Tetragonal Mg2La2Pd from first principles

This crystal was derived from Mg2Sc2Pd (I4/mmm) by replacing Sc by La.

How was it computed?
Our DFT code relaxed the cell in r2SCAN, with our DFT code's soft PAW datasets, plane waves to 500 eV, Gaussian smearing of 0.1 eV. A copy was also relaxed with the hybrid HSE06 (our DFT code), PBEsol (our DFT code) and the machine-learned potential PET-OMAD-S.

Computing times, on virtual CPUs of a shared AMD EPYC server
Method | k-points | One run
r2SCAN (our DFT code) | 10×10×10 | 73 s on 1 CPU
PBEsol (our DFT code) | 10×10×10 | 41 s on 1 CPU
SCAN (VASP) | 10×10×10 | not given
OFR2 (VASP) | 10×10×10 | not given
HSE06 (our DFT code) | 8×8×8 | 37 s on 8 CPUs
HISS (our DFT code) | 8×8×8 | 40 s on 8 CPUs
PET-OMAD-S | n/a | under 1 s on 1 CPU
One run is the wall time to compute the 5-atom cell from scratch, at fixed geometry with those k-points, plus any analysis of its bands, orbitals and charges, which differs between methods.

HSE06 tends to make a metal's bands too wide and its moments too large, so a GGA is often nearer to measurement. The density of states is a broadened average over interpolated bands, and can be 20% or more from the value at the Fermi level itself.

Where are the atoms?
The crystal is tetragonal (I4/mmm). Its primitive cell in extended XYZ format, in Å:
5
Lattice="0 -3.6747 0 -3.6747 0 0 1.8374 -1.8374 -10.1188" pbc="T T T"
Mg -1.837 -1.837 -5.876
Mg 0 -3.675 -4.242
La -1.837 -1.837 -1.756
La 0 -3.675 -8.362
Pd 0 0 0

What is known of its stability?
At 0 K, r2SCAN finds no imaginary vibration at the zone centre, though PET-OMAD-S finds a vibration that is very soft or unstable.

What does the calculation predict?
Property | r2SCAN | HSE06 | PBEsol | PET-OMAD-S
Formation energy (eV/atom) | −0.351 | −0.404 | −0.306 | −0.409
Volume per atom (Å³) | 27.33 | 27.74 | 26.21 | 26.30
Bulk modulus (GPa) | n/a | 41 | 45 | 44
Density of states at E_F (states/eV per atom) | 0.82 | 0.65 | 0.91 | n/a
Highest phonon at Γ (cm⁻¹) | 220 | 211 | 212 | 209

It has no band gap in r2SCAN, and the states at the Fermi level are mainly La d. It has none in HSE06 or HISS either.